Relaxed structures: CoPd

In CoPd, every Pd atom was replaced by Cu, Ag or Pt. Each began in the structure of CoPd, and the atoms and the lattice relaxed within its symmetry.

CoCu (P-6m2), held on the lattice of CoPd, spin-polarized, relaxed in PBEsol (GPAW):
{"group": "P-6m2", "cell": {"a": 2.652, "c": 4.208}, "sites": [["Co", "1a", 0, 0, 0], ["Cu", "1d", "1/3", "2/3", 0.5]]}
